Relaxed structures: K2ZnSe2

In K2ZnSe2, a fraction x of the K atoms was replaced by Rb. Every composition used one cell of 10 atoms with 4 of these sites, and the atoms and the lattice relaxed.

K2ZnSe2 (Ibam), relaxed in AM05 (VASP):
{"group": "Ibam", "cell": {"a": 6.936, "b": 13.189, "c": 6.468}, "sites": [["K", "8j", 0.176, 0.3569, 0.5], ["Se", "8j", 0.1892, 0.1037, 0.5], ["Zn", "4a", 0, 0, 0.25]]}

K2ZnSe2 (Ibam), relaxed in N12 (VASP):
{"group": "Ibam", "cell": {"a": 6.909, "b": 13.134, "c": 6.431}, "sites": [["K", "8j", 0.1758, 0.3565, 0.5], ["Se", "8j", 0.1902, 0.1039, 0.5], ["Zn", "4a", 0, 0, 0.25]]}

K2ZnSe2 (Ibam), relaxed in r2SCAN+D3(BJ) (our DFT code):
{"group": "Ibam", "cell": {"a": 6.841, "b": 13.067, "c": 6.392}, "sites": [["K", "8j", 0.1735, 0.3559, 0.5], ["Se", "8j", 0.193, 0.1052, 0.5], ["Zn", "4a", 0, 0, 0.25]]}

K2ZnSe2 (Ibam), relaxed in r2SCAN0+SOC (our DFT code):
{"group": "Ibam", "cell": {"a": 6.916, "b": 13.153, "c": 6.434}, "sites": [["K", "8j", 0.1731, 0.3559, 0.5], ["Se", "8j", 0.191, 0.104, 0.5], ["Zn", "4a", 0, 0, 0.25]]}

K2ZnSe2 (Ibam), relaxed in LDA (CP2K):
{"group": "Ibam", "cell": {"a": 6.719, "b": 12.833, "c": 6.327}, "sites": [["K", "8j", 0.1757, 0.3573, 0.5], ["Se", "8j", 0.1939, 0.1066, 0.5], ["Zn", "4a", 0, 0, 0.25]]}

RbK3Zn2Se4 (Cm), relaxed in PBEsol (our DFT code):
{"group": "Cm", "cell": {"a": 14.901, "b": 6.438, "c": 6.93, "beta": 117.7}, "sites": [["K", "2a", 0.1428, 0.5, 0.466], ["K", "2a", 0.1432, 0, 0.8175], ["K", "2a", 0.3575, 0, 0.5355], ["Rb", "2a", 0.3544, 0.5, 0.1853], ["Se", "2a", 0.0997, 0.5, 0.9028], ["Se", "2a", 0.108, 0, 0.292], ["Se", "2a", 0.395, 0.5, 0.7109], ["Se", "2a", 0.3983, 0, 0.0891], ["Zn", "4b", 0.0006, 0.2496, 0.0004]]}

RbK3Zn2Se4 (Cm), relaxed in r2SCAN+D3(BJ) (our DFT code):
{"group": "Cm", "cell": {"a": 14.893, "b": 6.424, "c": 6.92, "beta": 117.54}, "sites": [["K", "2a", 0.1436, 0.5, 0.4678], ["K", "2a", 0.1442, 0, 0.8159], ["K", "2a", 0.3571, 0, 0.5332], ["Rb", "2a", 0.3531, 0.5, 0.1869], ["Se", "2a", 0.0995, 0.5, 0.8999], ["Se", "2a", 0.1087, 0, 0.2937], ["Se", "2a", 0.3945, 0.5, 0.7106], ["Se", "2a", 0.398, 0, 0.0907], ["Zn", "4b", 0.0006, 0.2496, 0.0006]]}

RbK3Zn2Se4 (Cm), relaxed in r2SCAN0+SOC (our DFT code):
{"group": "Cm", "cell": {"a": 15.008, "b": 6.463, "c": 6.993, "beta": 117.69}, "sites": [["K", "2a", 0.1435, 0.5, 0.4685], ["K", "2a", 0.1441, 0, 0.8165], ["K", "2a", 0.3569, 0, 0.5329], ["Rb", "2a", 0.3534, 0.5, 0.1867], ["Se", "2a", 0.0987, 0.5, 0.9017], ["Se", "2a", 0.1074, 0, 0.2906], ["Se", "2a", 0.3957, 0.5, 0.7126], ["Se", "2a", 0.3991, 0, 0.0896], ["Zn", "4b", 0.0005, 0.2496, 0.0004]]}

KRbZnSe2 (Ima2), relaxed in PBEsol (our DFT code):
{"group": "Ima2", "cell": {"a": 6.469, "b": 13.325, "c": 6.992}, "sites": [["K", "4b", 0.25, 0.1423, 0.5716], ["Rb", "4b", 0.25, 0.6454, 0.422], ["Se", "4b", 0.25, 0.105, 0.0664], ["Se", "4b", 0.25, 0.5999, 0.9398], ["Zn", "4a", 0, 0, 0.2502]]}

KRbZnSe2 (Ima2), relaxed in r2SCAN (our DFT code):
{"group": "Ima2", "cell": {"a": 6.514, "b": 13.465, "c": 7.063}, "sites": [["K", "4b", 0.25, 0.1427, 0.5722], ["Rb", "4b", 0.25, 0.6461, 0.4208], ["Se", "4b", 0.25, 0.1046, 0.0675], ["Se", "4b", 0.25, 0.599, 0.9393], ["Zn", "4a", 0, 0, 0.2502]]}

KRbZnSe2 (Ima2), relaxed in AM05 (VASP):
{"group": "Ima2", "cell": {"a": 6.525, "b": 13.461, "c": 7.085}, "sites": [["K", "4b", 0.25, 0.1422, 0.5685], ["Rb", "4b", 0.25, 0.6447, 0.423], ["Se", "4b", 0.25, 0.1039, 0.0695], ["Se", "4b", 0.25, 0.599, 0.9381], ["Zn", "4a", 0, 0, 0.2508]]}

KRbZnSe2 (Ima2), relaxed in N12 (VASP):
{"group": "Ima2", "cell": {"a": 6.493, "b": 13.404, "c": 7.061}, "sites": [["K", "4b", 0.25, 0.1426, 0.5689], ["Rb", "4b", 0.25, 0.6448, 0.4222], ["Se", "4b", 0.25, 0.1042, 0.069], ["Se", "4b", 0.25, 0.5992, 0.9388], ["Zn", "4a", 0, 0, 0.251]]}

KRbZnSe2 (Ima2), relaxed in r2SCAN+D3(BJ) (our DFT code):
{"group": "Ima2", "cell": {"a": 6.462, "b": 13.347, "c": 6.985}, "sites": [["K", "4b", 0.25, 0.1428, 0.5746], ["Rb", "4b", 0.25, 0.6467, 0.42], ["Se", "4b", 0.25, 0.1056, 0.065], ["Se", "4b", 0.25, 0.5998, 0.9408], ["Zn", "4a", 0, 0, 0.2497]]}

KRbZnSe2 (Ima2), relaxed in r2SCAN0+SOC (our DFT code):
{"group": "Ima2", "cell": {"a": 6.497, "b": 13.427, "c": 7.059}, "sites": [["K", "4b", 0.25, 0.143, 0.5736], ["Rb", "4b", 0.25, 0.6463, 0.4198], ["Se", "4b", 0.25, 0.1044, 0.0671], ["Se", "4b", 0.25, 0.599, 0.9393], ["Zn", "4a", 0, 0, 0.2501]]}

KRbZnSe2 (Ima2), relaxed in LDA (CP2K):
{"group": "Ima2", "cell": {"a": 6.396, "b": 13.107, "c": 6.859}, "sites": [["K", "4b", 0.25, 0.1417, 0.5722], ["Rb", "4b", 0.25, 0.6455, 0.422], ["Se", "4b", 0.25, 0.107, 0.0642], ["Se", "4b", 0.25, 0.6009, 0.9419], ["Zn", "4a", 0, 0, 0.2496]]}

KRb3Zn2Se4 (Cm), relaxed in PBEsol (our DFT code):
{"group": "Cm", "cell": {"a": 15.18, "b": 6.491, "c": 7.044, "beta": 117.55}, "sites": [["K", "2a", 0.3582, 0.5, 0.1775], ["Rb", "2a", 0.1444, 0.5, 0.473], ["Rb", "2a", 0.1445, 0, 0.8187], ["Rb", "2a", 0.3547, 0, 0.5261], ["Se", "2a", 0.0975, 0, 0.2867], ["Se", "2a", 0.105, 0.5, 0.9264], ["Se", "2a", 0.397, 0, 0.0804], ["Se", "2a", 0.3994, 0.5, 0.7117], ["Zn", "4b", 0.4996, 0.2495, 0.9997]]}

KRb3Zn2Se4 (Cm), relaxed in r2SCAN (our DFT code):
{"group": "Cm", "cell": {"a": 15.349, "b": 6.538, "c": 7.122, "beta": 117.58}, "sites": [["K", "2a", 0.3578, 0.5, 0.1777], ["Rb", "2a", 0.145, 0.5, 0.4755], ["Rb", "2a", 0.1451, 0, 0.8179], ["Rb", "2a", 0.3539, 0, 0.5238], ["Se", "2a", 0.0965, 0, 0.285], ["Se", "2a", 0.1045, 0.5, 0.9275], ["Se", "2a", 0.3976, 0, 0.0801], ["Se", "2a", 0.4001, 0.5, 0.713], ["Zn", "4b", 0.4997, 0.2494, 0.9997]]}

KRb3Zn2Se4 (Cm), relaxed in r2SCAN+D3(BJ) (our DFT code):
{"group": "Cm", "cell": {"a": 15.211, "b": 6.485, "c": 7.047, "beta": 117.57}, "sites": [["K", "2a", 0.3576, 0.5, 0.5355], ["Rb", "2a", 0.1454, 0.5, 0.8128], ["Rb", "2a", 0.1454, 0, 0.4737], ["Rb", "2a", 0.3532, 0, 0.1849], ["Se", "2a", 0.0972, 0, 0.9068], ["Se", "2a", 0.1058, 0.5, 0.2839], ["Se", "2a", 0.3967, 0, 0.7131], ["Se", "2a", 0.3994, 0.5, 0.0896], ["Zn", "4b", 0.4996, 0.2494, 0.9999]]}

KRb3Zn2Se4 (Cm), relaxed in r2SCAN0+SOC (our DFT code):
{"group": "Cm", "cell": {"a": 15.312, "b": 6.52, "c": 7.116, "beta": 117.64}, "sites": [["K", "2a", 0.3575, 0.5, 0.179], ["Rb", "2a", 0.1452, 0.5, 0.4766], ["Rb", "2a", 0.1453, 0, 0.8171], ["Rb", "2a", 0.3537, 0, 0.5226], ["Se", "2a", 0.0965, 0, 0.2851], ["Se", "2a", 0.1045, 0.5, 0.9273], ["Se", "2a", 0.3977, 0, 0.0802], ["Se", "2a", 0.4003, 0.5, 0.7128], ["Zn", "4b", 0.4997, 0.2495, 0.9997]]}

Rb2ZnSe2 (Ibam), relaxed in PBEsol (our DFT code):
{"group": "Ibam", "cell": {"a": 7.091, "b": 13.585, "c": 6.516}, "sites": [["Rb", "8j", 0.1741, 0.3557, 0.5], ["Se", "8j", 0.1829, 0.1006, 0.5], ["Zn", "4a", 0, 0, 0.25]]}

Rb2ZnSe2 (Ibam), relaxed in r2SCAN (our DFT code):
{"group": "Ibam", "cell": {"a": 7.174, "b": 13.739, "c": 6.566}, "sites": [["Rb", "8j", 0.1725, 0.3551, 0.5], ["Se", "8j", 0.1818, 0.0999, 0.5], ["Zn", "4a", 0, 0, 0.25]]}

Rb2ZnSe2 (Ibam), relaxed in AM05 (VASP):
{"group": "Ibam", "cell": {"a": 7.187, "b": 13.734, "c": 6.574}, "sites": [["Rb", "8j", 0.1764, 0.3562, 0.5], ["Se", "8j", 0.1805, 0.0996, 0.5], ["Zn", "4a", 0, 0, 0.25]]}

Rb2ZnSe2 (Ibam), relaxed in r2SCAN+D3(BJ) (our DFT code):
{"group": "Ibam", "cell": {"a": 7.1, "b": 13.617, "c": 6.514}, "sites": [["Rb", "8j", 0.1707, 0.3547, 0.5], ["Se", "8j", 0.1836, 0.1008, 0.5], ["Zn", "4a", 0, 0, 0.25]]}

Rb2ZnSe2 (Ibam), relaxed in r2SCAN0+SOC (our DFT code):
{"group": "Ibam", "cell": {"a": 7.166, "b": 13.697, "c": 6.547}, "sites": [["Rb", "8j", 0.1716, 0.3549, 0.5], ["Se", "8j", 0.1821, 0.0998, 0.5], ["Zn", "4a", 0, 0, 0.25]]}

Rb2ZnSe2 (Ibam), relaxed in LDA (CP2K):
{"group": "Ibam", "cell": {"a": 6.967, "b": 13.373, "c": 6.445}, "sites": [["Rb", "8j", 0.1727, 0.3557, 0.5], ["Se", "8j", 0.1846, 0.102, 0.5], ["Zn", "4a", 0, 0, 0.25]]}
